Relaxed structures: CdSO4

In CdSO4, every Cd atom was replaced by Ca, Cu, Hg or Pb. Each began in the structure of CdSO4, and the atoms and the lattice relaxed within its symmetry.

CaSO4 (Pmn21), relaxed in PBE (VASP):
{"group": "Pmn2_1", "cell": {"a": 6.848, "b": 4.894, "c": 4.878}, "sites": [["Ca", "2a", 0, 0.124, 0.2597], ["O", "2a", 0, 0.3789, 0.6575], ["O", "2a", 0, 0.6966, 0.0326], ["O", "4b", 0.1743, 0.814, 0.6084], ["S", "2a", 0, 0.672, 0.7289]]}

CuSO4 (Pmn21), spin-polarized, relaxed in PBE (VASP):
{"group": "Pmn2_1", "cell": {"a": 5.258, "b": 6.105, "c": 4.922}, "sites": [["Cu", "2a", 0, 0.0085, 0.3235], ["O", "2a", 0, 0.4959, 0.6211], ["O", "2a", 0, 0.7369, 0.0213], ["O", "4b", 0.2237, 0.852, 0.6008], ["S", "2a", 0, 0.7137, 0.7279]]}

HgSO4 (Pmn21), relaxed in PBE (VASP):
{"group": "Pmn2_1", "cell": {"a": 6.632, "b": 4.953, "c": 5.002}, "sites": [["Hg", "2a", 0, 0.1831, 0.2451], ["O", "2a", 0, 0.3893, 0.6728], ["O", "2a", 0, 0.7144, 0.0295], ["O", "4b", 0.1777, 0.823, 0.6066], ["S", "2a", 0, 0.6828, 0.7351]]}

PbSO4 (Pmn21), relaxed in PBE (VASP):
{"group": "Pmn2_1", "cell": {"a": 7.421, "b": 5.034, "c": 5.041}, "sites": [["O", "2a", 0, 0.3927, 0.6866], ["O", "2a", 0, 0.7227, 0.0257], ["O", "4b", 0.1613, 0.8143, 0.6066], ["Pb", "2a", 0, 0.169, 0.2392], ["S", "2a", 0, 0.6856, 0.7309]]}

PbSO4 (Pmn21), held on the lattice of CdSO4, relaxed in PBE (VASP):
{"group": "Pmn2_1", "cell": {"a": 6.588, "b": 4.858, "c": 4.888}, "sites": [["O", "2a", 0, 0.2937, 0.7194], ["O", "2a", 0, 0.6741, 0.025], ["O", "4b", 0.1779, 0.7153, 0.5846], ["Pb", "2a", 0, 0.1142, 0.2499], ["S", "2a", 0, 0.5999, 0.7321]]}
